Crystal record: InPS2Te2 (C2)

This crystal was derived from AlPS2Te2 (C2; itself made from BPS4 by substitution) by replacing Al by In.

Method
VASP relaxed the cell in PBE+D3(BJ), with PBE PAW potentials (P, S, In_d, Te), a 450 eV cutoff, Gaussian smearing of 0.02 eV. That geometry also served for G0W0@PBE (ABINIT). A copy was also relaxed with the machine-learned potential PET-OMAD-S+D3(BJ).

Computing times, on virtual CPUs of a shared server
Method | k-points | One run
PBE+D3(BJ) (VASP) | 5×5×6 | not given
r2SCAN+rVV10 (VASP) | 5×5×6 | not given
HSE06@PBE (GPAW) | 3×3×3 | 1.7 min on 2 CPUs
G0W0@PBE (ABINIT) | 2×2×3 | not given
PET-OMAD-S+D3(BJ) | n/a | under 1 s on 1 CPU
One run is the wall time to compute the 6-atom cell from scratch, at fixed geometry with those k-points, plus any analysis of its bands, orbitals and charges, which differs between methods.

The G0W0@PBE k-mesh misses a band edge, which was reached by a step of 0.30 eV along the PBE+D3(BJ) bands. Spin-orbit coupling is left out of the properties listed below, though the crystal holds Te. The formation energy's elemental references include orthorhombic P and the S8 molecule.

Properties
Method | Band gap (eV) | Formation energy (eV/atom) | Volume per atom (Å³)
PBE+D3(BJ) | 0.22 | −0.133 | 29.29
G0W0@PBE | 0.82 | n/a | n/a
PET-OMAD-S+D3(BJ) | n/a | −0.126 | 26.65

Stability
At 0 K, PET-OMAD-S+D3(BJ) finds a vibration that is very soft or unstable.

Structure
The crystal is monoclinic (C2). Its primitive cell in JSON:
{"lattice_angstrom": [[3.7233, -2.9736, 4.3289], [-3.3903, 3.3484, 4.3289], [-3.0102, -3.3871, -4.5819]], "species": ["In", "P", "S", "S", "Te", "Te"], "fractional": [[0.9878, 0.0122, 0.5], [0.0146, 0.9854, 0.0], [0.9494, 0.6763, 0.6022], [0.3237, 0.0506, 0.3978], [0.1422, 0.4176, 0.0834], [0.5824, 0.8578, 0.9166]]}

In has 2 S at 2.58 and 2 Te at 2.78 Å.